Relaxed structures: Ag2SiS3

In Ag2SiS3, every Ag atom was replaced by Li or Na. Each began in the structure of Ag2SiS3, and the atoms and the lattice relaxed within its symmetry.

Ag2SiS3 (Cmc21), relaxed in BEEF-vdW (VASP):
{"group": "Cmc2_1", "cell": {"a": 11.778, "b": 7.179, "c": 6.35}, "sites": [["Ag", "8b", 0.1493, 0.1279, 0.4989], ["S", "4a", 0, 0.3711, 0.6734], ["S", "8b", 0.1518, 0.214, 0.1051], ["Si", "4a", 0, 0.3503, 0.0293]]}

Li2SiS3 (Cmc21), relaxed in HSE06 (VASP):
{"group": "Cmc2_1", "cell": {"a": 11.609, "b": 6.757, "c": 5.964}, "sites": [["Li", "8b", 0.1653, 0.1525, 0.5089], ["S", "4a", 0, 0.3607, 0.6515], ["S", "8b", 0.1514, 0.1944, 0.1093], ["Si", "4a", 0, 0.3372, 0.0228]]}

Li2SiS3 (Cmc21), relaxed in r2SCAN (VASP):
{"group": "Cmc2_1", "cell": {"a": 11.614, "b": 6.751, "c": 5.968}, "sites": [["Li", "8b", 0.1658, 0.153, 0.5098], ["S", "4a", 0, 0.3597, 0.6499], ["S", "8b", 0.1515, 0.1941, 0.1095], ["Si", "4a", 0, 0.3367, 0.0219]]}

Li2SiS3 (Cmc21), relaxed in BEEF-vdW (VASP):
{"group": "Cmc2_1", "cell": {"a": 11.606, "b": 6.745, "c": 6.03}, "sites": [["Li", "8b", 0.1653, 0.1542, 0.5073], ["S", "4a", 0, 0.3585, 0.6515], ["S", "8b", 0.1524, 0.1922, 0.1107], ["Si", "4a", 0, 0.3356, 0.0233]]}

Na2SiS3 (Cmc21), relaxed in PBEsol (VASP):
{"group": "Cmc2_1", "cell": {"a": 12.902, "b": 7.67, "c": 5.749}, "sites": [["Na", "8b", 0.1627, 0.1545, 0.5631], ["S", "4a", 0, 0.3896, 0.6284], ["S", "8b", 0.1374, 0.208, 0.0749], ["Si", "4a", 0, 0.3421, 0.0061]]}

Na2SiS3 (Cmc21), relaxed in BEEF-vdW (VASP):
{"group": "Cmc2_1", "cell": {"a": 12.988, "b": 7.695, "c": 5.858}, "sites": [["Na", "8b", 0.1621, 0.1552, 0.5616], ["S", "4a", 0, 0.3901, 0.6331], ["S", "8b", 0.1369, 0.2086, 0.0741], ["Si", "4a", 0, 0.3423, 0.0062]]}

Na2SiS3 (Cmc21), held on the lattice of Ag2SiS3, relaxed in HSE06 (VASP):
{"group": "Cmc2_1", "cell": {"a": 11.75, "b": 7.029, "c": 6.28}, "sites": [["Na", "8b", 0.1555, 0.1554, 0.5104], ["S", "4a", 0, 0.3822, 0.6763], ["S", "8b", 0.1469, 0.2029, 0.0938], ["Si", "4a", 0, 0.3438, 0.026]]}

Na2SiS3 (Cmc21), held on the lattice of Ag2SiS3, relaxed in PBEsol (VASP):
{"group": "Cmc2_1", "cell": {"a": 11.378, "b": 6.881, "c": 6.288}, "sites": [["Na", "8b", 0.1504, 0.1584, 0.5019], ["S", "4a", 0, 0.3834, 0.6847], ["S", "8b", 0.1523, 0.1968, 0.0956], ["Si", "4a", 0, 0.3396, 0.031]]}

Na2SiS3 (Cmc21), held on the lattice of Ag2SiS3, relaxed in BEEF-vdW (VASP):
{"group": "Cmc2_1", "cell": {"a": 11.775, "b": 7.183, "c": 6.35}, "sites": [["Na", "8b", 0.1545, 0.155, 0.5115], ["S", "4a", 0, 0.3856, 0.676], ["S", "8b", 0.147, 0.2012, 0.0927], ["Si", "4a", 0, 0.3428, 0.0262]]}
